Relaxed structures: Cd2Zn5O7

One point defect at a time was put into Cd2Zn5O7: O vacancy (site 6 of 7); Zn vacancy (site 2 of 5); Zn vacancy (site 3 of 5). The perfect cell has 42 atoms. Its lattice was held, and the atoms relaxed.

A neutral O vacancy (site 6 of 7) in Cd2Zn5O7 (R3m), 42-atom cell, relaxed in PBE:
41
Lattice="5.015 -2.8954 0 5.015 2.8954 0 -1.6717 0.9651 19.5148" pbc="T T T"
Zn 3.378 0.02 0.089
Zn 6.651 0.02 0.089
Zn 5.015 2.855 0.089
O 3.462 0.069 2.064
O 6.568 0.069 2.064
O 5.015 2.759 2.064
Cd 3.343 -1.93 2.882
Cd 1.671 0.965 2.882
Cd 5.015 0.965 3.408
O 3.344 -1.93 5.16
O 1.672 0.965 5.16
Zn 5.015 -0.96 5.729
Zn 3.349 1.927 5.729
Zn 6.682 1.927 5.729
O 5.015 -0.946 7.716
O 3.361 1.92 7.716
O 6.67 1.92 7.716
Zn 0 0.008 8.389
Zn 3.336 -0.005 8.389
Zn 6.694 -0.005 8.388
O 0.001 0.003 10.377
O 3.341 -0.002 10.377
O 6.689 -0.001 10.377
Zn 5.015 0.965 11.049
Zn 1.672 0.965 11.055
Zn 8.358 0.964 11.055
O 1.673 0.966 13.043
O 5.014 0.966 13.038
O 8.358 0.964 13.043
Zn 5.015 -0.964 13.711
Zn 3.344 1.93 13.719
Zn 6.686 1.93 13.711
O 1.671 -0.965 15.679
O 5.015 -0.964 15.679
O 3.343 1.93 15.691
Cd 0.005 0.003 16.706
Cd 3.343 -0.006 16.706
Cd 6.682 0.003 16.706
O 0.022 0.013 18.937
O 3.343 -0.025 18.937
O 6.664 0.013 18.937

A neutral Zn vacancy (site 2 of 5) in Cd2Zn5O7 (R3m), 42-atom cell, spin-polarized, relaxed in PBE:
41
Lattice="5.015 -2.8954 0 5.015 2.8954 0 -1.6717 0.9651 19.5148" pbc="T T T"
Zn 5.011 -2.893 0.012
Zn 3.344 -0.007 0.012
Zn 6.693 0.003 0.012
O -0.002 0.001 1.977
O 3.343 -0.004 1.977
O 6.69 0.002 1.977
Cd 3.345 -1.931 2.974
Cd 1.672 0.965 2.965
Cd 5.015 0.964 2.965
O 3.345 -1.931 5.191
O 1.672 0.967 5.185
O 5.014 0.964 5.185
Zn 1.671 -0.965 5.812
Zn 5.016 -0.965 5.822
Zn 3.343 1.929 5.822
O 1.671 -0.965 7.795
O 5.015 -0.965 7.808
O 3.343 1.93 7.808
Zn 0.004 -0.002 8.44
Zn 3.339 -0.003 8.44
Zn 6.687 0.005 8.44
O 0.021 -0.012 10.419
O 3.32 -0.012 10.419
O 6.686 0.026 10.419
Zn 3.333 -1.924 11.087
Zn 1.671 0.954 11.087
Zn 5.024 0.971 11.087
O 3.652 -2.109 12.981
O 4.704 0.787 12.98
O 1.671 1.323 12.98
Zn 5.015 -0.965 13.747
Zn 3.343 1.93 13.747
O 5.015 -0.965 15.694
O 3.343 1.93 15.694
O 1.672 -0.965 15.783
Cd 0.015 -0.009 16.672
Cd 3.328 -0.009 16.672
Cd 6.687 0.018 16.672
O -0.008 0.004 18.904
O 3.353 0.004 18.905
O 6.687 -0.01 18.905

A neutral Zn vacancy (site 3 of 5) in Cd2Zn5O7 (R3m), 42-atom cell, spin-polarized, relaxed in PBE:
41
Lattice="5.015 -2.8954 0 5.015 2.8954 0 -1.6717 0.9651 19.5148" pbc="T T T"
Zn 5.015 -2.894 0.002
Zn 3.343 -0.001 0.002
Zn 6.688 -0.001 0.009
O 0 0.004 1.959
O 3.34 -0.002 1.959
O 6.69 -0.002 1.965
Cd 3.345 -1.929 2.968
Cd 1.672 0.963 2.968
Cd 5.013 0.966 2.955
O 3.343 -1.93 5.18
O 1.671 0.965 5.18
O 5.014 0.966 5.164
Zn 5.015 -0.96 5.823
Zn 3.347 1.928 5.823
Zn 6.682 1.928 5.823
O 5.015 -0.943 7.798
O 3.362 1.92 7.798
O 6.667 1.92 7.798
Zn 3.355 0.007 8.474
Zn 6.674 0.007 8.474
Zn 5.015 2.882 8.474
O 3.071 -0.157 10.376
O 6.958 -0.157 10.376
O 0 0.314 10.376
Zn 3.343 -1.93 11.104
Zn 1.672 0.965 11.104
O 3.344 -1.931 13.092
O 1.672 0.965 13.092
O 5.016 0.965 13.276
Zn 5.016 -0.945 13.69
Zn 3.362 1.92 13.689
Zn 6.67 1.92 13.69
O 1.693 -0.953 15.674
O 5.015 -0.99 15.674
O 3.322 1.942 15.674
Cd 3.362 0.011 16.662
Cd 6.668 0.011 16.662
Cd 5.015 2.873 16.662
O 3.345 0.001 18.876
O 6.686 0 18.876
O 5.014 2.893 18.876
